Relaxed structures: ZrVO4

The amount of F in ZrVO4 was varied, by putting it in place of one O atom (site 2 of 4) in cells of 36, 24 and 12 atoms. In each cell the atoms and the lattice relaxed.

ZrVO4 (C2/m), spin-polarized, relaxed in r2SCAN+D3(BJ):
{"group": "C2/m", "cell": {"a": 12.75, "b": 3.844, "c": 6.685, "beta": 107.83}, "sites": [["O", "4i", 0.0606, 0, 0.8807], ["O", "4i", 0.1254, 0, 0.538], ["O", "4i", 0.1572, 0.5, 0.2378], ["O", "4i", 0.2333, 0.5, 0.8603], ["V", "4i", 0.1933, 0, 0.7951], ["Zr", "4i", 0.1057, 0, 0.213]]}

F substituting for O (site 2 of 4) in ZrVO4 (C2/m), 4.17% F, spin-polarized, relaxed in HSE06:
36
Lattice="-1.9813 -3.8609 6.3986 4.3859 1.9299 6.3884 -6.3674 5.7909 0.0095" pbc="T T T"
V -2.895 3.858 1.33
Zr -5.439 5.79 1.304
O -4.859 3.862 1.495
O -2.56 0.019 2.95
O -2.558 3.836 2.947
F 0.518 0.003 3.316
O -3.48 5.79 4.844
O -3.481 1.931 4.908
Zr -2.9 3.877 5.048
Zr -2.912 -0.001 5.057
V -5.436 1.931 5.075
V 0.922 3.86 5.083
V 0.895 -0.002 5.285
O -5.08 0 5.505
O 1.294 1.951 5.509
O -5.069 3.838 5.523
O -0.988 -0.004 5.643
O -7.332 1.935 5.621
O -0.965 3.861 5.632
O 3.372 1.924 7.138
O -3.001 -0.002 7.171
O -2.991 3.868 7.16
O 1.118 0.001 7.335
O -5.24 1.922 7.308
O 1.122 3.866 7.292
V 1.498 1.946 7.718
V -4.868 3.846 7.724
Zr -1.062 3.861 7.735
Zr -1.082 -0.001 7.773
O -0.47 -1.93 7.881
O -0.473 1.928 7.88
O -4.527 3.864 9.34
O -1.384 3.86 9.843
O -1.41 -0.001 9.857
O 0.897 0 11.281
Zr 1.475 -1.947 11.428

F substituting for O (site 2 of 4) in ZrVO4 (C2/m), 4.17% F, spin-polarized, relaxed in PBEsol:
36
Lattice="-1.9869 -3.8615 6.3753 4.3614 1.9295 6.3533 -6.3468 5.7894 0.0199" pbc="T T T"
Zr -5.428 5.79 1.335
O -4.849 3.863 1.488
O -2.596 -0.001 2.951
O -2.565 3.837 2.956
F 0.542 0.012 3.351
O -3.532 5.79 4.844
O -3.481 1.927 4.914
Zr -2.899 -0.002 5.013
Zr -2.907 3.864 5.012
V -5.443 1.922 5.085
V 0.894 3.867 5.087
V 0.908 0.002 5.328
O -5.083 0.004 5.508
O 1.256 1.97 5.479
O -5.091 3.814 5.508
O -0.964 -0.01 5.589
O -7.318 1.915 5.614
O -0.973 3.884 5.592
O 3.347 1.932 7.121
O -3 3.847 7.145
O -3.003 0.001 7.155
O 1.175 -0.008 7.233
O -5.224 1.918 7.303
O 1.121 3.871 7.268
V 1.484 1.965 7.641
V -4.864 -0.004 7.675
V -4.856 3.818 7.669
Zr -1.074 3.857 7.725
O -0.479 -1.927 7.82
Zr -1.104 -0.003 7.759
O -0.477 1.919 7.779
O -4.557 3.883 9.326
O -1.394 0.02 9.787
O -1.395 3.832 9.78
O 0.877 0 11.274
Zr 1.447 -1.934 11.361

F substituting for O (site 2 of 4) in ZrVO4 (C2/m), 4.17% F, spin-polarized, relaxed in r2SCAN:
36
Lattice="-1.9925 -3.8838 6.4012 4.3845 1.9405 6.3824 -6.3769 5.8241 0.017" pbc="T T T"
Zr -5.452 5.825 1.33
O -4.876 3.886 1.515
O -2.572 -0.004 2.948
O -2.555 3.873 2.962
F 0.525 0.013 3.357
O -3.488 1.933 4.892
O -3.529 5.823 4.862
Zr -2.911 -0.003 5.047
Zr -2.921 3.881 5.045
V -5.462 1.93 5.085
V 0.907 3.892 5.081
V 0.923 -0.002 5.32
O -5.091 0 5.537
O 1.289 2.015 5.521
O -5.088 3.805 5.541
O -0.985 -0.008 5.626
O -7.354 1.933 5.638
O -0.977 3.895 5.627
O 3.37 1.952 7.144
O -3.011 -0.001 7.179
O -3.007 3.871 7.169
O 1.147 -0.003 7.262
O -5.256 1.926 7.333
O 1.118 3.898 7.311
V -4.89 -0.002 7.727
V 1.493 1.985 7.691
V -4.882 3.838 7.71
Zr -1.073 3.881 7.748
Zr -1.099 -0.001 7.77
O -0.479 1.934 7.848
O -0.482 -1.939 7.875
O -4.555 3.895 9.349
O -1.427 0.025 9.836
O -1.422 3.846 9.829
O 0.891 0.005 11.275
Zr 1.456 -1.942 11.419

F substituting for O (site 2 of 4) in ZrVO4 (C2/m), 4.17% F, spin-polarized, relaxed in r2SCAN+D3(BJ):
36
Lattice="-2.0173 -3.8506 6.4006 4.355 1.9247 6.3562 -6.3727 5.7757 0.0438" pbc="T T T"
Zr -5.443 5.775 1.354
O -4.851 3.852 1.555
O -2.531 0.027 2.974
O -2.523 3.821 2.967
F 0.448 0.003 3.313
O -3.548 5.775 4.822
O -3.529 1.926 4.897
Zr -2.94 3.866 5.036
Zr -2.945 -0.001 5.051
V -5.494 1.926 5.098
V 0.871 3.852 5.073
V 0.852 -0.003 5.28
O -5.128 0.001 5.533
O 1.238 1.946 5.486
O -5.132 3.827 5.533
O -1.013 -0.01 5.641
O -1.005 3.858 5.627
O -7.374 1.927 5.66
O 3.34 1.917 7.107
O -3.033 -0.002 7.172
O -3.03 3.861 7.157
O 1.102 0 7.329
O -5.269 1.918 7.326
O 1.099 3.856 7.269
V -4.894 -0.002 7.736
V 1.482 1.943 7.697
V -4.886 3.834 7.742
Zr -1.098 3.852 7.741
Zr -1.112 -0.002 7.786
O -0.49 -1.927 7.91
O -0.496 1.924 7.889
O -4.521 3.851 9.369
O -1.515 0.008 9.838
O -1.489 3.839 9.822
O 0.82 -0.001 11.231
Zr 1.408 -1.941 11.392

F substituting for O (site 2 of 4) in ZrVO4 (C2/m), 6.25% F, spin-polarized, relaxed in HSE06:
24
Lattice="-6.3691 1.9307 0.0152 0.0003 7.7239 -0.0005 1.9871 -3.8615 -6.4144" pbc="T T T"
O 0.978 3.853 -5.664
O 0.965 0.01 -5.644
O -1.269 -1.931 -5.488
O -1.282 1.932 -5.473
V -0.907 -0.01 -5.076
V -0.896 3.873 -5.074
Zr -3.45 5.791 -5.104
Zr -3.485 1.934 -5.031
O -2.877 0.003 -4.922
O -2.866 3.86 -4.915
O -0.57 0.011 -3.46
O -0.561 3.852 -3.459
F -3.86 5.794 -3.078
O -3.799 1.932 -2.94
O -1.504 5.793 -1.56
O -1.495 1.93 -1.507
Zr -0.923 -0.017 -1.358
Zr -0.938 3.878 -1.351
V -3.444 1.926 -1.319
V -3.495 5.796 -1.104
O -3.091 3.838 -0.874
O -3.085 7.748 -0.881
O -5.346 1.921 -0.769
O -5.379 5.801 -0.746

F substituting for O (site 2 of 4) in ZrVO4 (C2/m), 6.25% F, spin-polarized, relaxed in PBEsol:
24
Lattice="-6.3574 1.9251 0.0261 0.0021 7.7071 0.0016 1.9933 -3.8543 -6.3846" pbc="T T T"
O 0.972 -0.008 -5.611
O 0.987 3.851 -5.612
O -1.243 -1.928 -5.457
O -1.222 1.923 -5.477
V -0.883 -0.024 -5.081
V -0.874 3.87 -5.084
Zr -3.477 1.926 -4.984
Zr -3.438 5.776 -5.047
O -2.857 0.001 -4.914
O -2.852 3.847 -4.907
O -0.582 0.016 -3.42
O -0.579 3.835 -3.42
F -3.809 5.781 -3.01
O -3.79 1.925 -2.948
O -1.502 1.927 -1.467
O -1.535 5.781 -1.513
Zr -0.919 -0.007 -1.37
Zr -0.919 3.862 -1.372
V -3.459 1.926 -1.285
V -3.468 5.78 -1.041
O -3.114 3.828 -0.87
O -3.105 7.733 -0.869
O -5.334 1.916 -0.759
O -5.343 5.798 -0.768

F substituting for O (site 2 of 4) in ZrVO4 (C2/m), 6.25% F, spin-polarized, relaxed in r2SCAN:
24
Lattice="-6.3827 1.9334 0.031 0.0003 7.7348 -0.0002 2.0072 -3.8671 -6.4313" pbc="T T T"
O 0.984 0.007 -5.663
O 0.994 3.859 -5.676
O -1.251 -1.934 -5.504
O -1.262 1.934 -5.469
V -0.881 -0.012 -5.088
V -0.871 3.879 -5.086
Zr -3.443 5.799 -5.092
Zr -3.474 1.936 -5.022
O -2.863 0.002 -4.917
O -2.854 3.866 -4.908
O -0.541 0.005 -3.455
O -0.534 3.862 -3.453
F -3.872 5.803 -3.072
O -3.826 1.934 -2.948
O -1.521 5.801 -1.562
O -1.502 1.934 -1.515
Zr -0.923 -0.016 -1.367
Zr -0.938 3.883 -1.363
V -3.46 1.929 -1.312
V -3.506 5.803 -1.088
O -3.112 3.846 -0.872
O -3.107 7.757 -0.877
O -5.358 1.923 -0.758
O -5.381 5.811 -0.74

F substituting for O (site 2 of 4) in ZrVO4 (C2/m), 6.25% F, spin-polarized, relaxed in r2SCAN+D3(BJ):
24
Lattice="-6.3714 1.9258 0.0496 0.0004 7.7046 -0.0002 2.0224 -3.8521 -6.4145" pbc="T T T"
O 1.002 0.009 -5.651
O 1.013 3.842 -5.662
O -1.224 -1.926 -5.477
O -1.236 1.927 -5.445
V -0.852 -0.011 -5.065
V -0.841 3.863 -5.063
Zr -3.416 5.776 -5.055
Zr -3.447 1.929 -4.989
O -2.831 0.002 -4.867
O -2.821 3.851 -4.855
O -0.495 0.008 -3.437
O -0.487 3.845 -3.434
F -3.892 5.782 -3.05
O -3.846 1.925 -2.931
O -1.53 5.778 -1.581
O -1.507 1.926 -1.527
Zr -0.923 -0.016 -1.366
Zr -0.939 3.868 -1.363
V -3.463 1.921 -1.301
V -3.506 5.781 -1.078
O -3.112 3.83 -0.863
O -3.106 7.727 -0.865
O -5.35 1.914 -0.734
O -5.374 5.791 -0.718

F substituting for O (site 2 of 4) in ZrVO4 (C2/m), 12.5% F, spin-polarized, relaxed in HSE06:
12
Lattice="0 -3.8654 0 6.3867 1.9327 -0.0367 -2.0141 0 6.4569" pbc="T T T"
O 5.369 -1.933 0.727
O 3.116 0 0.926
V 3.497 -1.933 1.328
Zr 0.912 0 1.315
O 1.516 -1.933 1.477
O 3.831 -1.933 2.941
F 0.524 0 3.343
O 2.877 0 4.839
Zr 3.423 -1.933 5.052
V 0.89 0 5.321
O 1.298 -1.933 5.579
O -1.016 0 5.674

F substituting for O (site 2 of 4) in ZrVO4 (C2/m), 12.5% F, spin-polarized, relaxed in PBEsol:
12
Lattice="0 -3.8583 0 6.3714 1.9291 -0.0433 -2.0162 0 6.4101" pbc="T T T"
O 5.347 -1.929 0.727
O 3.138 0 0.9
V 3.492 -1.929 1.278
Zr 0.899 0 1.311
O 1.501 -1.929 1.448
O 3.794 -1.929 2.941
F 0.554 0 3.348
O 2.845 0 4.864
Zr 3.434 -1.929 4.98
V 0.905 0 5.315
O 1.227 -1.929 5.479
O -1.003 0 5.611

F substituting for O (site 2 of 4) in ZrVO4 (C2/m), 12.5% F, spin-polarized, relaxed in r2SCAN:
12
Lattice="0 -3.8666 0 6.3988 1.9333 -0.0537 -2.035 0 6.4688" pbc="T T T"
O 5.382 -1.933 0.707
O 3.129 0 0.923
V 3.519 -1.933 1.319
Zr 0.918 0 1.327
O 1.525 -1.933 1.491
O 3.865 -1.933 2.948
F 0.486 0 3.341
O 2.847 0 4.82
Zr 3.411 -1.933 5.037
V 0.862 0 5.322
O 1.266 -1.933 5.578
O -1.029 0 5.676

F substituting for O (site 2 of 4) in ZrVO4 (C2/m), 12.5% F, spin-polarized, relaxed in r2SCAN+D3(BJ):
12
Lattice="0 -3.8497 0 6.3892 1.9249 -0.0761 -2.0547 0 6.4476" pbc="T T T"
O 5.376 -1.925 0.68
O 3.13 0 0.91
V 3.525 -1.925 1.304
Zr 0.921 0 1.326
O 1.533 -1.925 1.511
O 3.889 -1.925 2.928
F 0.433 0 3.323
O 2.807 0 4.756
Zr 3.38 -1.925 4.994
V 0.83 0 5.289
O 1.237 -1.925 5.547
O -1.053 0 5.66
